Relaxed structures: NbMoSSe3

One point defect at a time was put into NbMoSSe3: Se-on-S antisite; Nb vacancy (next to 6 Se); Mo-on-Nb antisite (next to 6 Se). The perfect cell has 24 atoms. Its lattice was held, and the atoms relaxed.

A neutral Se-on-S antisite in NbMoSSe3 (Pmm2), 24-atom cell, relaxed in r2SCAN+D3(BJ):
24
Lattice="-3.3584 0 -5.8072 3.3584 0 -5.8072 0 -12.6786 0" pbc="T T T"
Mo -0.004 -12.668 -10.685
Se -0.015 -7.993 -10.622
Se -0.013 -4.74 -10.628
S -1.679 -7.941 -7.769
S 1.679 -7.851 -7.77
S -1.679 -4.791 -7.766
Se 1.679 -4.678 -7.771
Nb -1.679 -12.669 -7.684
Nb 1.679 -12.67 -7.69
Se 0.001 -10.973 -6.753
Nb -0.053 -6.369 -6.847
Se -0.001 -1.685 -6.75
Mo 0.004 -12.668 -4.878
Se 0.015 -7.993 -4.814
Se 0.013 -4.74 -4.821
Se -1.679 -11.037 -3.888
Se 1.679 -11.038 -3.886
Mo -1.679 -6.363 -3.859
Se -1.679 -1.619 -3.89
Se 1.679 -1.622 -3.886
Mo 1.679 -6.366 -3.785
Nb 0.053 -6.369 -1.04
Se -0.001 -10.973 -0.946
Se 0.001 -1.685 -0.943

A neutral Se-on-S antisite in NbMoSSe3 (Pmm2), 24-atom cell, relaxed in rVV10:
24
Lattice="-3.4062 0 -5.8918 3.4062 0 -5.8918 0 -12.7935 0" pbc="T T T"
Mo -0.003 -12.781 -10.826
Se -0.007 -8.084 -10.778
Se -0.005 -4.769 -10.784
S -1.703 -8.007 -7.878
S 1.703 -7.947 -7.877
S -1.703 -4.845 -7.876
Se 1.703 -4.689 -7.877
Nb -1.703 -12.782 -7.818
Nb 1.703 -12.784 -7.818
Se 0.001 -11.061 -6.854
Nb -0.03 -6.43 -6.945
Se -0.002 -1.708 -6.851
Mo 0.003 -12.781 -4.935
Se 0.007 -8.084 -4.886
Se 0.005 -4.769 -4.892
Se -1.703 -1.657 -3.95
Se -1.703 -11.111 -3.947
Se 1.703 -11.109 -3.947
Mo -1.703 -6.424 -3.893
Se 1.703 -1.663 -3.946
Mo 1.703 -6.425 -3.849
Nb 0.03 -6.43 -1.053
Se -0.001 -11.061 -0.962
Se 0.002 -1.708 -0.96

A neutral Nb vacancy (next to 6 Se) in NbMoSSe3 (Pmm2), 24-atom cell, relaxed in r2SCAN+D3(BJ) (doubtful: the cell, or its vacuum, may be too small for this result):
23
Lattice="-3.3584 0 -5.8072 3.3584 0 -5.8072 0 -12.6786 0" pbc="T T T"
Mo 0.001 -12.565 -10.762
Se -0.034 -7.986 -10.54
Se -0.052 -4.752 -10.535
S -1.715 -7.891 -7.689
S 1.641 -7.891 -7.685
S -1.716 -4.809 -7.692
S 1.647 -4.803 -7.687
Nb -1.659 0 -7.701
Se 0.313 -1.355 -7.053
Nb -0.036 -6.347 -6.769
Se -0.222 -10.796 -6.664
Mo -0.094 -12.607 -5.003
Se -0.047 -7.978 -4.737
Se -0.034 -4.728 -4.742
Se -1.751 -1.795 -4.452
Se 1.602 -1.551 -3.98
Se 1.61 -11.012 -3.93
Mo -1.716 -6.351 -3.73
Mo 1.635 -6.362 -3.732
Se -1.755 -11.36 -3.613
Nb -0.037 -6.356 -0.961
Se 0.085 -10.927 -0.925
Se 0.313 -1.864 -0.741

A neutral Nb vacancy (next to 6 Se) in NbMoSSe3 (Pmm2), 24-atom cell, relaxed in rVV10 (doubtful: the cell, or its vacuum, may be too small for this result):
23
Lattice="-3.4062 0 -5.8918 3.4062 0 -5.8918 0 -12.7935 0" pbc="T T T"
Mo 0.009 -12.676 -10.909
Se -0.041 -8.075 -10.7
Se -0.061 -4.779 -10.694
S -1.746 -7.972 -7.801
S 1.657 -7.969 -7.799
S -1.748 -4.842 -7.807
S 1.664 -4.836 -7.801
Nb -1.666 -0.01 -7.811
Se 0.317 -1.418 -7.142
Nb -0.044 -6.402 -6.873
Se -0.186 -10.898 -6.769
Mo -0.079 -12.73 -5.067
Se -0.057 -8.066 -4.812
Se -0.039 -4.753 -4.816
Se -1.753 -1.802 -4.451
Se 1.643 -11.1 -3.977
Se 1.647 -1.59 -4.032
Mo -1.748 -6.406 -3.786
Mo 1.651 -6.421 -3.787
Se -1.773 -11.399 -3.688
Se 0.053 -11.039 -0.965
Nb -0.044 -6.412 -0.981
Se 0.296 -1.871 -0.77

A neutral Mo-on-Nb antisite (next to 6 Se) in NbMoSSe3 (Pmm2), 24-atom cell, relaxed in r2SCAN+D3(BJ):
{"group": "Amm2", "cell": {"a": 12.679, "b": 6.717, "c": 11.614}, "sites": [["Mo", "2a", 0, 0, 0.9153], ["Mo", "2b", 0.5, 0, 0.0779], ["Mo", "2b", 0.5, 0, 0.5778], ["Mo", "4d", 0, 0.2489, 0.6667], ["Nb", "2a", 0, 0, 0.4159], ["Nb", "4e", 0.5, 0.2498, 0.3405], ["S", "4c", 0.3778, 0, 0.4188], ["S", "4c", 0.3779, 0, 0.9189], ["Se", "4c", 0.1281, 0, 0.0828], ["Se", "4c", 0.1303, 0, 0.5851], ["Se", "8f", 0.1306, 0.2466, 0.8319], ["Se", "8f", 0.372, 0.25, 0.665]]}

A neutral Mo-on-Nb antisite (next to 6 Se) in NbMoSSe3 (Pmm2), 24-atom cell, relaxed in rVV10:
{"group": "Amm2", "cell": {"a": 12.793, "b": 6.812, "c": 11.784}, "sites": [["Mo", "2a", 0, 0, 0.9153], ["Mo", "2b", 0.5, 0, 0.0778], ["Mo", "2b", 0.5, 0, 0.5777], ["Mo", "4d", 0, 0.2489, 0.6668], ["Nb", "2a", 0, 0, 0.4159], ["Nb", "4e", 0.5, 0.2499, 0.3405], ["S", "4c", 0.3772, 0, 0.4186], ["S", "4c", 0.3772, 0, 0.9187], ["Se", "4c", 0.1296, 0, 0.0828], ["Se", "4c", 0.1317, 0, 0.5849], ["Se", "8f", 0.1321, 0.2468, 0.832], ["Se", "8f", 0.3707, 0.25, 0.6652]]}
